Tetragonal Li5NiOF5 from first principles

The starting structure is Materials Project mp-753377.

VASP relaxed the atoms and the lattice in PBE+U, with PBE PAW potentials (Li_sv, O, F, Ni_pv), a 520 eV cutoff, Gaussian smearing of 0.05 eV, U = 6.2 eV on Ni d and 8×4×2 k-points along the computed cell's own vectors. r2SCAN was run once at that geometry, with no U, from the same starting spins. The spins are collinear and spin–orbit coupling is left out, so no moment has an orbital part. An atom's moment is the part within a sphere round it, so the atoms' moments needn't add up to the cell's. In a test, such moments on V to Ni lay typically 0.2 to 0.4 μB from measured ordered moments. In a test, a search of spin orders like the one below ended with antiparallel spins for three in four known antiferromagnets, and with parallel ones for seven in eight ferromagnets.

Computing times, on virtual CPUs of a shared server
Method | k-points | Work | Runs | Total CPU time
PBE+U (VASP) | 8×4×2 | 1 cell of 24 atoms, relaxed | 8 | 3 h
r2SCAN (VASP) | 8×4×2 | 1 cell of 24 atoms, fixed geometry | 1 | 84 min
A total includes any relaxation, mostly from another method's geometry, and further runs for band edges, spin states, other properties or references, whose cells and meshes can differ.

The PBE+U formation energy is against the pure elements, each relaxed by the same method but with no U on Ni. It includes the fitted corrections of Wang et al. (2021) that the Materials Project uses: −0.687 eV for each O, −0.462 eV for each F and −2.541 eV for each Ni. In a test on known compounds, such values lay typically 0.05 eV per atom from measured enthalpies, and over 0.18 in one case of ten. It doesn't show whether the crystal is stable against other compounds.

The crystal is tetragonal (P4/mmm). Its 24-atom cell in extended XYZ format, in Å:
24
Lattice="2.8945 0 0 0 5.789 0 0 0 12.3456" pbc="T T T"
Li 1.447 1.447 6.173
Li 1.447 1.447 2.094
Li 1.447 1.447 10.251
Li 0 0 4.172
Li 0 0 8.174
Li 1.447 4.342 6.173
Li 1.447 4.342 2.094
Li 1.447 4.342 10.251
Li 0 2.895 4.172
Li 0 2.895 8.174
O 1.447 1.447 0
O 1.447 4.342 0
F 0 0 6.173
F 0 0 2.164
F 0 0 10.181
F 1.447 1.447 4.159
F 1.447 1.447 8.187
F 0 2.895 6.173
F 0 2.895 2.164
F 0 2.895 10.181
F 1.447 4.342 4.159
F 1.447 4.342 8.187
Ni 0 0 0
Ni 0 2.895 0

Spin moments in μB, in the same order of atoms:
PBE+U: 0.00 0.00 0.00 0.00 0.00 0.00 0.00 0.00 0.00 0.00 0.00 0.00 0.00 0.02 0.02 0.00 0.00 0.00 −0.02 −0.02 0.00 0.00 1.76 −1.76
r2SCAN: 0.00 0.00 0.00 0.00 0.00 0.00 0.00 0.00 0.00 0.00 0.00 0.00 0.00 0.03 0.03 0.00 0.00 0.00 −0.03 −0.03 0.00 0.00 1.63 −1.63

Property | Method and value
Net spin moment of the 24-atom cell | PBE+U gives 0.00 μB, r2SCAN gives 0.00 μB
Formation energy | PBE+U gives −2.837 eV/atom
Volume | PBE+U gives 8.62 Å³ per atom

In PBE+U the state given has antiparallel spins that cancel, and a gap at the computed k-points. Its spins started with sizes of 3 μB on Ni. The cell was doubled to hold this order. The crystal was first relaxed from a start with parallel spins, and two other patterns of signs were then tried at that geometry. The lower lay 60 meV per atom of Ni below the first state, so it was relaxed in its turn and is the one given. The first had parallel spins, with a net moment of 4.00 μB for this cell. An order that wasn't tried may lie lower. The relaxation kept the symmetry of the atoms and their starting spins. Any distortions of under 0.02 Å were then averaged out.